Ag3Cu2NiSn2 (Pmm2)

The starting structure is that of Ag3Sn (Pmmn), with 1/6 of the Ag replaced by Ni and 1/3 of the Ag replaced by Cu in one ordered arrangement.

The geometry is from PBEsol (VASP, 500 eV cutoff) under symmetry constraints. Values from the machine-learned potential PET-OMat-S follow a separate relaxation.

Computing times, on virtual CPUs of a shared server
Method | k-points | One run
PBEsol (VASP) | 9×7×8 | not given
MS2 (GPAW) | 9×7×8 | 6.6 min on 8 CPUs
PET-OMat-S | n/a | under 1 s on 1 CPU
One run is the wall time to compute the 8-atom cell from scratch, at fixed geometry with those k-points, plus any analysis of its bands, orbitals and charges, which differs between methods.

The density of states is a broadened average over interpolated bands, and can be 20% or more from the value at the Fermi level itself. The properties listed below are for a state with no moment on Ni. The k-mesh alone can make changes of about 3% in the density of states, so its trend here is hardly resolved.

The crystal is orthorhombic (Pmm2). Its primitive cell in JSON:
{"lattice_angstrom": [[0.0, 4.4696, 0.0], [0.0, 0.0, 5.6453], [5.0178, 0.0, 0.0]], "species": ["Ni", "Cu", "Cu", "Ag", "Ag", "Ag", "Sn", "Sn"], "fractional": [[0.5, 0.0, 0.6603], [0.0, 0.2354, 0.8403], [0.0, 0.7646, 0.8403], [0.0, 0.5, 0.3165], [0.5, 0.2402, 0.1456], [0.5, 0.7598, 0.1456], [0.0, 0.0, 0.3773], [0.5, 0.5, 0.674]]}

At 0 K, PET-OMat-S finds it unstable, with imaginary vibration in a supercell of 64 atoms (down to 29i cm⁻¹).

Formation energy (eV/atom): PBEsol gives 0.013, PET-OMat-S gives 0.042
Volume per atom (Å³): PBEsol gives 15.83, PET-OMat-S gives 16.72
Bulk modulus (GPa): PET-OMat-S gives 90
Density of states at E_F (states/eV per atom): PBEsol gives 0.33

It has no band gap in PBEsol.